Triclinic C4H12I6O4Ta2 from first principles

This crystal was built from C4H12Br6O4Ta2 (P-1) by replacing Br by I.

Method
VASP relaxed the cell in HSE06+D3, with PBE PAW potentials (H, C, O, I_GW, Ta_pv), a 520 eV cutoff, Gaussian smearing of 0.02 eV, 25% exact exchange screened at 0.2 1/Å, and energies, forces and stresses corrected to twice the k-points along each axis by r2SCAN's change. A copy was also relaxed with r2SCAN+D3(BJ) (our DFT code).

Computing times, on virtual CPUs of a shared AMD EPYC server
Method | k-points | One run
HSE06+D3 (VASP) | 3×2×2 | not given
r2SCAN+D3(BJ) (our DFT code) | 4×3×3 | 91 s on 2 CPUs
r2SCAN+D3(BJ)-ATM (our DFT code) | 4×3×3 | 63 s on 1 CPU
DD-RSH-CAM (VASP) | 2×2×2 | not given
One run is the wall time to compute the 28-atom cell from scratch, at fixed geometry with those k-points, plus any analysis of its bands, orbitals and charges, which differs between methods. One run of DD-RSH-CAM (VASP) leaves out the run for its permittivity. Semilocal runs correct the energies, forces and stresses of HSE06+D3 (VASP) for a coarse k-mesh, and a single run's time leaves them out.

Spin-orbit coupling is left out of the properties listed below, though the crystal holds I. The formation energy's elemental references include diamond-cubic C and the I2 molecule. HSE06+D3 (VASP): In tests on layered crystals, this functional mostly had a layer's own lattice within 1%, but put the layers 2 to 3% too far apart. The HSE06+D3 k-mesh is coarse, which can put its gap about 0.05 eV off.

Structure
Triclinic, P-1 (No. 2), with a = 7.013 Å, b = 7.615 Å, c = 10.131 Å, α = 71.9°, β = 85.4°, γ = 80.2°
H 2i (0.276, 0.664, 0.0583), 2i (0.858, 0.155, 0.0728), 2i (0.108, 0.843, 0.1035), 2i (0.125, 0.626, 0.3594), 2i (0.250, 0.648, 0.4985), 2i (0.359, 0.493, 0.4026)
C 2i (0.213, 0.811, 0.0256), 2i (0.266, 0.626, 0.3967)
O 2i (0.366, 0.922, 0.0081), 2i (0.353, 0.771, 0.3039)
I 2i (0.272, 0.232, 0.2086), 2i (0.243, 0.028, 0.6476), 2i (0.248, 0.402, 0.8204)
Ta 2i (0.497, 0.079, 0.8188)

Properties
Band gap (eV): HSE06+D3 gives 2.39, r2SCAN+D3(BJ) gives 1.79
Formation energy (eV/atom): r2SCAN+D3(BJ) gives −0.755
Volume per atom (Å³): HSE06+D3 gives 18.09, r2SCAN+D3(BJ) gives 17.30
Harmonic-mean hole mass (m_e): r2SCAN+D3(BJ) gives 2.12

In HSE06+D3 the gap is nearly direct. The hybrid DD-RSH-CAM in the program VASP disagrees on the band gap, giving 3.37 eV. The machine-learned potential MACE-MPA-0+D3(BJ) has no result, as it relaxes the crystal to another structure.

Stability
At 0 K, rVV10 in our DFT code finds no imaginary vibration at the zone centre.